Relaxed structures: CuC2NH2Br

In CuC2NH2Br, a fraction x of the Br atoms was replaced by I. Every composition used one cell of 14 atoms with 2 of these sites, and the atoms and the lattice relaxed.

CuC2NH2Br (P-1), relaxed in BEEF-vdW (VASP):
{"group": "P-1", "cell": {"a": 3.955, "b": 7.286, "c": 8.076, "alpha": 110.41, "beta": 100.01, "gamma": 93.94}, "sites": [["Br", "2i", 0.2888, 0.3498, 0.6508], ["C", "2i", 0.0992, 0.8317, 0.011], ["C", "2i", 0.1698, 0.0063, 0.1613], ["Cu", "2i", 0.1977, 0.4355, 0.3667], ["H", "2i", 0.1813, 0.6965, 0.0206], ["H", "2i", 0.3053, 0.0103, 0.2914], ["N", "2i", 0.0717, 0.1771, 0.1523]]}

CuC2NH2Br (P-1), relaxed in PBEsol+D3 (SIESTA):
{"group": "P-1", "cell": {"a": 3.71, "b": 6.8, "c": 7.548, "alpha": 108.24, "beta": 97.33, "gamma": 95.29}, "sites": [["Br", "2i", 0.2595, 0.3167, 0.6464], ["C", "2i", 0.1226, 0.8216, 0.0112], ["C", "2i", 0.2067, 0.0097, 0.1652], ["Cu", "2i", 0.2077, 0.4479, 0.3665], ["H", "2i", 0.2284, 0.6752, 0.0211], ["H", "2i", 0.3758, 0.0173, 0.3023], ["N", "2i", 0.0849, 0.1901, 0.1556]]}

Cu2C4N2H4IBr (P1), relaxed in rVV10 (our DFT code):
14
Lattice="0.6137 -3.9644 -0.117 2.3038 1.0393 6.486 -7.9247 0.1547 -0.0141" pbc="T T T"
C -1.124 -0.739 0.05
H -2.039 -1.332 0.08
C -6.955 -3.144 0.986
N -0.772 -0.077 1.179
H -6.667 -2.597 1.884
I -4.314 -0.61 2.034
Cu -1.816 -0.264 2.891
Cu -3.144 -2.52 3.511
Br -0.727 -2.152 4.233
H 1.654 -0.172 4.48
N -4.231 -2.699 5.19
C 1.945 0.374 5.379
C -3.886 -2.03 6.313
H -2.975 -1.432 6.276

Cu2C4N2H4IBr (P1), relaxed in r2SCAN+D3(BJ) (our DFT code):
14
Lattice="0.6371 -3.8972 -0.146 2.3464 1.0619 6.4965 -7.9247 0.2004 -0.073" pbc="T T T"
C -1.136 -0.699 0.043
H -2.061 -1.262 0.069
C -6.921 -3.047 0.893
N -0.776 -0.05 1.163
H -6.626 -2.514 1.788
I -4.275 -0.551 2.054
Cu -1.823 -0.203 2.854
Cu -3.08 -2.428 3.464
Br -0.721 -2.08 4.128
H 1.686 -0.122 4.501
N -4.157 -2.592 5.13
C 1.983 0.41 5.397
C -3.802 -1.937 6.244
H -2.879 -1.371 6.214

Cu2C4N2H4IBr (P1), relaxed in BEEF-vdW (VASP):
14
Lattice="0.6806 -4.0362 -0.1022 2.5582 1.0239 6.8568 -8.286 0.2411 -0.2122" pbc="T T T"
H -2.117 -1.172 0.031
C -1.167 -0.65 0.025
C -7.205 -3.197 0.825
N -0.78 -0.054 1.173
H -6.884 -2.707 1.736
I -4.381 -0.622 2.198
Cu -1.864 -0.238 2.906
Cu -3.166 -2.54 3.657
Br -0.734 -2.144 4.252
H 1.843 -0.061 4.821
N -4.254 -2.721 5.387
C 2.167 0.427 5.733
C -3.869 -2.12 6.532
H -2.921 -1.597 6.522

Cu2C4N2H4IBr (P1), relaxed in PBEsol+D3 (SIESTA):
14
Lattice="0.6676 -3.8253 -0.2522 2.2376 1.1861 6.3599 -7.8583 0.2633 0.0309" pbc="T T T"
C -1.14 -0.743 0.089
H -2.079 -1.356 0.163
C -6.85 -2.822 0.863
N -0.797 0 1.183
H -6.565 -2.199 1.755
I -4.286 -0.392 1.947
Cu -1.809 -0.068 2.853
Cu -3.066 -2.294 3.355
Br -0.712 -1.97 4.103
H 1.607 -0.183 4.387
N -4.155 -2.389 4.966
C 1.889 0.439 5.281
H -2.888 -1.015 5.972
C -3.821 -1.637 6.053

CuC2NH2I (P-1), relaxed in rVV10 (our DFT code):
{"group": "P-1", "cell": {"a": 4.126, "b": 7.089, "c": 7.998, "alpha": 109.81, "beta": 100.54, "gamma": 98.05}, "sites": [["C", "2i", 0.1295, 0.8376, 0.0045], ["C", "2i", 0.1993, 0.0166, 0.1597], ["Cu", "2i", 0.194, 0.4471, 0.3801], ["H", "2i", 0.2356, 0.7061, 0.0083], ["H", "2i", 0.3602, 0.0294, 0.2892], ["I", "2i", 0.2653, 0.329, 0.6654], ["N", "2i", 0.0704, 0.1811, 0.157]]}

CuC2NH2I (P-1), relaxed in r2SCAN+D3(BJ) (our DFT code):
{"group": "P-1", "cell": {"a": 4.064, "b": 7.114, "c": 8.02, "alpha": 110.5, "beta": 101.39, "gamma": 98.42}, "sites": [["C", "2i", 0.1276, 0.8393, 0.0055], ["C", "2i", 0.1936, 0.0174, 0.1623], ["Cu", "2i", 0.1917, 0.4457, 0.3819], ["H", "2i", 0.2318, 0.7089, 0.0101], ["H", "2i", 0.3503, 0.0311, 0.2939], ["I", "2i", 0.2665, 0.3383, 0.6637], ["N", "2i", 0.0661, 0.1798, 0.1582]]}

CuC2NH2I (P-1), relaxed in BEEF-vdW (VASP):
{"group": "P-1", "cell": {"a": 4.2, "b": 7.495, "c": 8.473, "alpha": 112.34, "beta": 102.22, "gamma": 96.56}, "sites": [["C", "2i", 0.1117, 0.8411, 0.0044], ["C", "2i", 0.174, 0.0136, 0.1578], ["Cu", "2i", 0.1884, 0.4397, 0.3802], ["H", "2i", 0.203, 0.7131, 0.0086], ["H", "2i", 0.3138, 0.0236, 0.285], ["I", "2i", 0.283, 0.3508, 0.6596], ["N", "2i", 0.0627, 0.1746, 0.1552]]}

CuC2NH2I (P-1), relaxed in PBEsol+D3 (SIESTA):
{"group": "P-1", "cell": {"a": 4.02, "b": 7.015, "c": 7.868, "alpha": 109.21, "beta": 102.02, "gamma": 100.86}, "sites": [["C", "2i", 0.1504, 0.8445, 0.0084], ["C", "2i", 0.2171, 0.0285, 0.1692], ["Cu", "2i", 0.1867, 0.4488, 0.3815], ["H", "2i", 0.2752, 0.7153, 0.0148], ["H", "2i", 0.3987, 0.0533, 0.309], ["I", "2i", 0.2505, 0.327, 0.6679], ["N", "2i", 0.0663, 0.1854, 0.1619]]}
